Crystal record: TiWTaC (P-6m2)

TiWTaC was modelled from TiWAlC (P-6m2; itself made from Nb2AlC by substitution) by replacing Al by Ta.

Method
Structure relaxed by r2SCAN in our DFT code. Relaxed separately: the machine-learned potential PET-OMAD-S.

Computing times, on virtual CPUs of a shared Intel Xeon (Granite Rapids) server
Method | k-points | One run
r2SCAN (our DFT code) | 15×15×3 | 2 min on 1 CPU
r2SCAN (VASP) | 15×15×3 | not given
LAK (VASP) | 15×15×3 | not given
PET-OMAD-S | n/a | under 1 s on 1 CPU
One run is the wall time to compute the 8-atom cell from scratch, at fixed geometry with those k-points, plus any analysis of its bands, orbitals and charges, which differs between methods.

A machine-learned potential finds that this structure, once disturbed, distorts and gains at least 35 meV per atom. The density of states is a broadened average over interpolated bands, and can be 20% or more from the value at the Fermi level itself. The formation energy's elemental references include diamond-cubic C.

Structure
The crystal is hexagonal (P-6m2). Its primitive cell in extended XYZ format, in Å:
8
Lattice="2.9712 0 0 -1.4856 2.5731 0 0 0 14.7611" pbc="T T T"
C 0 0 11.072
C 0 0 3.689
Ta 0 1.715 7.381
Ta 1.486 0.858 0
Ti 1.486 0.858 4.897
Ti 1.486 0.858 9.864
W 0 1.715 12.307
W 0 1.715 2.455

Properties
Property | Method and value
Formation energy (eV/atom) | r2SCAN gives −0.300, PET-OMAD-S gives −0.301
Volume per atom (Å³) | r2SCAN gives 14.11, PET-OMAD-S gives 13.85
Density of states at E_F (states/eV per atom) | r2SCAN gives 0.75

It has no band gap in r2SCAN, and the states at the Fermi level are mainly Ta d, Ti d and W d.

Stability
At 0 K, PBEsol in our DFT code finds a vibration that is very soft or unstable.